Trigonal CoNiPBr from first principles

The starting structure is that of CoO (P6_3mc), with half of the Co replaced by Ni and O replaced by equal parts of P and Br in one ordered arrangement.

Method
Structure relaxed by PBE in the program VASP. Also run on that structure: r2SCAN (GPAW) and LDA (GPAW). Relaxed separately: the machine-learned potential PET-OMat-S.

Computing times, on virtual CPUs of a shared server
Method | k-points | One run
PBE (VASP) | 12×12×5 | not given
r2SCAN (GPAW) | 12×12×5 | 5.8 min on 8 CPUs
PET-OMat-S | n/a | under 1 s on 1 CPU
One run is the wall time to compute the 4-atom cell from scratch, at fixed geometry with those k-points, plus any analysis of its bands, orbitals and charges, which differs between methods.

A machine-learned potential finds that this structure, once disturbed, distorts and gains at least 236 meV per atom. The density of states is a broadened average over interpolated bands, and can be 20% or more from the value at the Fermi level itself. The orbitals' densities at the program's own Fermi level add up to more than the PBE density of states. Two such values in three are over 10% too low, and some by half. The formation energy's elemental references include the Br2 molecule and orthorhombic P. The Fermi velocity is from interpolated bands, which at times puts it 10 to 20% too low. The spins were started parallel, and another order may lie lower.

Structure
Trigonal, P3m1 (No. 156), with a = 3.391 Å, c = 7.204 Å
P 1b (1/3, 2/3, 0.354)
Co 1b (1/3, 2/3, 0.053)
Ni 1c (2/3, 1/3, 0.492)
Br 1c (2/3, 1/3, 0.851)

Properties
Property | PBE | PET-OMat-S | r2SCAN | LDA
Formation energy (eV/atom) | 0.008 | 0.022 | n/a | n/a
Spin moment per atom (μB) | 0.49 | n/a | 0.54 | 0.49
Volume per atom (Å³) | 17.93 | 18.34 | n/a | n/a
Density of states at E_F (states/eV per atom) | 0.50 | n/a | 0.47 | 0.60
Mean Fermi velocity (10⁵ m/s) | 3.0 | n/a | 3.1 | 2.6

It has no band gap in PBE, and the states at the Fermi level are mainly Co d and Ni d.

Stability
At 0 K, PET-OMat-S finds a vibration that is very soft or unstable.